Crystal record: LaIrCd (P-62m)

This crystal was derived from ThIrGa (P-62m) by replacing Ga by Cd, then replacing Th by La.

r2SCAN: meta-GGA DFT (our DFT code), gave the structure
PBEsol: plane-wave DFT (our DFT code), relaxed for itself
PET-OMat-S: machine-learned potential, relaxed for itself
TPSS: meta-GGA DFT (VASP), at the r2SCAN geometry

Computing times, on virtual CPUs of a shared Intel Xeon (Granite Rapids) server
Method | k-points | One run
r2SCAN (our DFT code) | 5×5×8 | 2.9 min on 1 CPU
r2SCAN (VASP) | 5×5×8 | not given
PBEsol (our DFT code) | 5×5×8 | 2 min on 1 CPU
TPSS (VASP) | 5×5×8 | not given
PET-OMat-S | n/a | under 1 s on 1 CPU
One run is the wall time to compute the 9-atom cell from scratch, at fixed geometry with those k-points, plus any analysis of its bands, orbitals and charges, which differs between methods.

The density of states is a broadened average over interpolated bands, and can be 20% or more from the value at the Fermi level itself.

data_LaIrCd
_symmetry_space_group_name_H-M 'P-62m'
_symmetry_Int_Tables_number 189
_cell_length_a 7.587
_cell_length_b 7.587
_cell_length_c 4.148
_cell_angle_alpha 90
_cell_angle_beta 90
_cell_angle_gamma 120
loop_
_atom_site_label
_atom_site_fract_x
_atom_site_fract_y
_atom_site_fract_z
Cd1 0 0.7558 0
Ir1 0.3333 0.6667 0
Ir2 0 0 0.5
La1 0 0.4105 0.5

At 0 K, PET-OMat-S finds no imaginary vibration in a supercell of 18 atoms.

Formation energy (eV/atom): r2SCAN gives −0.584, PBEsol gives −0.475, PET-OMat-S gives −0.536
Volume per atom (Å³): r2SCAN gives 22.98, PBEsol gives 22.20, PET-OMat-S gives 23.42
Bulk modulus (GPa): PET-OMat-S gives 89
Density of states within 0.4 eV of E_F (states/eV per atom): r2SCAN gives 0.49, PBEsol gives 0.52, TPSS gives 0.53

It has no band gap in r2SCAN.